Relaxed structures: Cd4SSe3

The amount of As in Cd4SSe3 was varied, by putting it in place of one Se atom (site 2 of 3) in cells of 32 and 16 atoms. In each cell the atoms and the lattice relaxed.

Cd4SSe3 (Cm), relaxed in LDA (Quantum ESPRESSO):
{"group": "Cm", "cell": {"a": 15.565, "b": 4.211, "c": 7.288, "beta": 117.92}, "sites": [["Cd", "2a", 0.0057, 0.5, 0.8411], ["Cd", "2a", 0.2446, 0, 0.9194], ["Cd", "2a", 0.2501, 0.5, 0.4085], ["Cd", "2a", 0.5, 0.5, 0.3314], ["S", "2a", 0.1885, 0.5, 0.0223], ["Se", "2a", 0.1886, 0, 0.5212], ["Se", "2a", 0.4345, 0, 0.1001], ["Se", "2a", 0.4397, 0.5, 0.6077]]}

As substituting for Se (site 2 of 3) in Cd4SSe3 (Cm), 8.33% As, relaxed in LDA (Quantum ESPRESSO):
32
Lattice="-3.4316 4.1622 6.4685 3.4316 4.1622 -6.4685 -12.2112 -4.1622 -6.4871" pbc="T T T"
Cd -6.933 0 -9.233
Cd -11.028 0 -8.593
Cd -3.244 2.088 -8.606
As -8.771 0 -7.46
Cd -8.594 -2.014 -5.883
Cd -8.594 2.014 -5.883
Cd -0.784 4.162 -5.888
Cd -12.698 -2.096 -5.387
Cd -4.885 0 -5.391
Cd -12.698 2.096 -5.387
Cd -4.87 4.162 -5.383
Se -6.272 2.088 -4.696
Se 1.523 4.162 -4.698
S -10.475 -2.088 -4.212
S -10.475 2.088 -4.212
S -2.655 4.162 -4.207
Cd -10.366 0 -2.811
Cd -2.521 2.076 -2.797
Cd -2.521 6.249 -2.797
Cd -14.501 0 -2.141
Cd -6.675 2.075 -2.137
Se -8.086 0 -1.504
Se -0.261 2.084 -1.494
Se -8.058 4.162 -1.507
Se -0.261 6.241 -1.494
Se -4.371 2.086 -0.957
Se -4.371 6.238 -0.957
Se -12.196 0 -0.932
Cd -4.199 4.162 0.6
Se -9.704 2.075 1.773
Se -1.873 4.162 1.782
S -6.093 4.162 2.254

As substituting for Se (site 2 of 3) in Cd4SSe3 (Cm), 16.7% As, relaxed in LDA (Quantum ESPRESSO):
16
Lattice="-4.4021 -2.0657 -6.4963 -7.8235 2.0856 -0.029 3.4083 4.142 -6.4682" pbc="T T T"
Se -2.903 2.079 -11.192
S -7.079 2.097 -10.723
Cd -6.96 4.164 -9.273
Cd -3.219 2.07 -8.603
Se -4.694 0.013 -8.003
Se -4.669 4.139 -7.995
As -0.963 2.07 -7.458
Se -8.785 0.032 -7.439
Cd -8.576 2.156 -5.905
Cd -0.807 4.101 -5.906
Cd -4.876 -0.012 -5.41
Cd -4.899 4.164 -5.402
Se -6.269 2.065 -4.694
S -2.658 -0.003 -4.23
Cd -2.564 2.077 -2.821
Cd -6.689 2.093 -2.134
